Relaxed structures: TiNb3Mo2C3

The amount of N in TiNb3Mo2C3 was varied, by putting it in place of one C atom (next to 3 Mo and 3 Nb) in cells of 36 and 18 atoms. In each cell the atoms and the lattice relaxed.

N substituting for C (next to 3 Mo and 3 Nb) in TiNb3Mo2C3 (P3m1), 8.33% N, relaxed in r2SCAN (VASP):
{"group": "P3m1", "cell": {"a": 6.181, "c": 14.493}, "sites": [["C", "1a", 0, 0, 0.3298], ["C", "1a", 0, 0, 0.6682], ["C", "3d", 0, 0.5, 0.6682], ["C", "3d", 0.0001, 0.5, 0.3297], ["C", "3d", 0.0001, 0.5, 0.9992], ["Mo", "1c", "2/3", "1/3", 0.2482], ["Mo", "1c", "2/3", "1/3", 0.9204], ["Mo", "3d", 0.1665, 0.3331, 0.2488], ["Mo", "3d", 0.167, 0.334, 0.9205], ["N", "1a", 0, 0, 0.0006], ["Nb", "1b", "1/3", "2/3", 0.0859], ["Nb", "1b", "1/3", "2/3", 0.7555], ["Nb", "1c", "2/3", "1/3", 0.5819], ["Nb", "3d", 0.1667, 0.3333, 0.5821], ["Nb", "3d", 0.3335, 0.1668, 0.755], ["Nb", "3d", 0.3336, 0.1668, 0.0851], ["Ti", "1b", "1/3", "2/3", 0.411], ["Ti", "3d", 0.3334, 0.1667, 0.4109]]}

N substituting for C (next to 3 Mo and 3 Nb) in TiNb3Mo2C3 (P3m1), 8.33% N, relaxed in PBE (VASP):
{"group": "P3m1", "cell": {"a": 6.191, "c": 14.52}, "sites": [["C", "1a", 0, 0, 0.33], ["C", "1a", 0, 0, 0.6681], ["C", "3d", 0, 0.5, 0.6681], ["C", "3d", 0.0001, 0.5, 0.3299], ["C", "3d", 0.0001, 0.5, 0.9991], ["Mo", "1c", "2/3", "1/3", 0.2488], ["Mo", "1c", "2/3", "1/3", 0.9207], ["Mo", "3d", 0.1665, 0.3331, 0.2493], ["Mo", "3d", 0.1669, 0.3338, 0.921], ["N", "1a", 0, 0, 0.0004], ["Nb", "1b", "1/3", "2/3", 0.0855], ["Nb", "1b", "1/3", "2/3", 0.755], ["Nb", "1c", "2/3", "1/3", 0.5824], ["Nb", "3d", 0.1667, 0.3333, 0.5825], ["Nb", "3d", 0.3335, 0.1668, 0.7545], ["Nb", "3d", 0.3336, 0.1668, 0.0846], ["Ti", "1b", "1/3", "2/3", 0.4105], ["Ti", "3d", 0.3335, 0.1667, 0.4103]]}

N substituting for C (next to 3 Mo and 3 Nb) in TiNb3Mo2C3 (P3m1), 16.7% N, relaxed in r2SCAN (VASP):
18
Lattice="1.5455 -2.6769 0 -3.091 0 0 0 0 -28.925" pbc="T T T"
C -1.546 -0.892 -28.912
Mo 0 -1.785 -27.763
Nb 0 0 -25.362
C -1.546 -0.892 -24.107
Nb 0 -1.785 -22.857
Ti 0 0 -20.379
C -1.546 -0.892 -19.206
Mo 0 -1.785 -18.022
Nb 0 0 -15.678
N -1.546 -0.892 -14.468
Mo 0 -1.785 -13.335
Nb 0 0 -10.956
C -1.546 -0.892 -9.69
Nb 0 -1.785 -8.444
Ti 0 0 -5.966
C -1.546 -0.892 -4.787
Mo 0 -1.785 -3.614
Nb 0 0 -1.241

N substituting for C (next to 3 Mo and 3 Nb) in TiNb3Mo2C3 (P3m1), 16.7% N, relaxed in PBE (VASP):
18
Lattice="1.5488 -2.6826 0 -3.0976 0 0 0 0 -28.9647" pbc="T T T"
C -1.549 -0.894 -28.95
Mo 0 -1.788 -27.806
Nb 0 0 -25.391
C -1.549 -0.894 -24.138
Nb 0 -1.788 -22.894
Ti 0 0 -20.398
C -1.549 -0.894 -19.233
Mo 0 -1.788 -18.055
Nb 0 0 -15.692
N -1.549 -0.894 -14.485
Mo 0 -1.788 -13.364
Nb 0 0 -10.966
C -1.549 -0.894 -9.703
Nb 0 -1.788 -8.465
Ti 0 0 -5.966
C -1.549 -0.894 -4.797
Mo 0 -1.788 -3.628
Nb 0 0 -1.235
